Relaxed structures: MgRh3In2

Films of MgRh3In2 with (110) faces were cut to different thicknesses. Each has the bulk's composition, and bare surfaces. The in-plane lattice was held at the bulk's, and all atoms relaxed.

The (110) surface of MgRh3In2 (P4/mmm), 4.5 Å film, relaxed in r2SCAN (VASP):
12
Lattice="9.4484 0 0 0 4.4975 0 0 0 15.2381" pbc="T T F"
In 3.115 2.249 6.279
In 6.334 2.249 6.279
Mg 0 2.249 6.395
Rh 1.592 0 6.716
Rh 4.724 0 6.695
Rh 7.856 0 6.716
Rh 1.592 2.249 8.522
Rh 4.724 2.249 8.543
Rh 7.856 2.249 8.522
Mg 0 0 8.843
In 3.115 0 8.959
In 6.334 0 8.959

The (110) surface of MgRh3In2 (P4/mmm), 4.5 Å film, relaxed in PBEsol (VASP):
12
Lattice="9.3995 0 0 0 4.4771 0 0 0 15.2381" pbc="T T F"
Mg 0 2.239 6.33
In 3.111 2.239 6.261
In 6.289 2.239 6.261
Rh 4.7 0 6.714
Rh 1.589 0 6.766
Rh 7.81 0 6.766
Rh 1.589 2.239 8.472
Rh 4.7 2.239 8.524
Rh 7.81 2.239 8.472
Mg 0 0 8.908
In 3.111 0 8.977
In 6.289 0 8.977

The (110) surface of MgRh3In2 (P4/mmm), 6.7 Å film, relaxed in r2SCAN (VASP):
18
Lattice="9.4484 0 0 0 4.4975 0 0 0 17.4761" pbc="T T F"
In 3.092 2.249 6.363
In 6.357 2.249 6.363
Mg 0 2.249 6.502
Rh 1.548 0 6.609
Rh 4.724 0 6.605
Rh 7.901 0 6.609
Mg 0 0 8.738
In 3.11 0 8.738
In 6.338 0 8.738
Rh 1.538 2.249 8.738
Rh 4.724 2.249 8.738
Rh 7.91 2.249 8.738
Rh 1.548 0 10.867
Rh 4.724 0 10.872
Rh 7.901 0 10.867
Mg 0 2.249 10.974
In 3.092 2.249 11.113
In 6.357 2.249 11.113

The (110) surface of MgRh3In2 (P4/mmm), 6.7 Å film, relaxed in PBEsol (VASP):
18
Lattice="9.3995 0 0 0 4.4771 0 0 0 17.4761" pbc="T T F"
In 3.083 2.239 6.375
In 6.317 2.239 6.375
Mg 0 2.239 6.482
Rh 1.55 0 6.62
Rh 4.7 0 6.618
Rh 7.85 0 6.62
Mg 0 0 8.738
In 3.097 0 8.738
In 6.302 0 8.738
Rh 1.537 2.239 8.738
Rh 4.7 2.239 8.738
Rh 7.862 2.239 8.738
Rh 1.55 0 10.856
Rh 4.7 0 10.858
Rh 7.85 0 10.856
Mg 0 2.239 10.994
In 3.083 2.239 11.101
In 6.317 2.239 11.101

The (110) surface of MgRh3In2 (P4/mmm), 9.0 Å film, relaxed in r2SCAN (VASP):
24
Lattice="9.4484 0 0 0 4.4975 0 0 0 19.7142" pbc="T T F"
In 3.098 2.249 6.326
In 6.35 2.249 6.326
Mg 0 2.249 6.462
Rh 1.544 0 6.626
Rh 4.724 0 6.627
Rh 7.904 0 6.626
Rh 1.537 2.249 8.698
Rh 4.724 2.249 8.702
Rh 7.911 2.249 8.698
Mg 0 0 8.788
In 3.099 0 8.772
In 6.349 0 8.772
Mg 0 2.249 10.926
In 3.099 2.249 10.942
In 6.349 2.249 10.942
Rh 1.537 0 11.016
Rh 4.724 0 11.012
Rh 7.911 0 11.016
Rh 1.544 2.249 13.088
Rh 4.724 2.249 13.087
Rh 7.904 2.249 13.088
Mg 0 0 13.253
In 3.098 0 13.388
In 6.35 0 13.388

The (110) surface of MgRh3In2 (P4/mmm), 9.0 Å film, relaxed in PBEsol (VASP):
24
Lattice="9.3995 0 0 0 4.4771 0 0 0 19.7142" pbc="T T F"
In 3.092 2.239 6.335
In 6.307 2.239 6.335
Mg 0 2.239 6.43
Rh 1.548 0 6.647
Rh 7.852 0 6.647
Rh 4.7 0 6.654
Rh 1.537 2.239 8.685
Rh 4.7 2.239 8.703
Rh 7.863 2.239 8.685
Mg 0 0 8.8
In 3.085 0 8.788
In 6.314 0 8.788
Mg 0 2.239 10.914
In 3.085 2.239 10.926
In 6.314 2.239 10.926
Rh 1.537 0 11.029
Rh 4.7 0 11.011
Rh 7.863 0 11.029
Rh 1.548 2.239 13.067
Rh 4.7 2.239 13.06
Rh 7.852 2.239 13.067
Mg 0 0 13.284
In 3.092 0 13.379
In 6.307 0 13.379
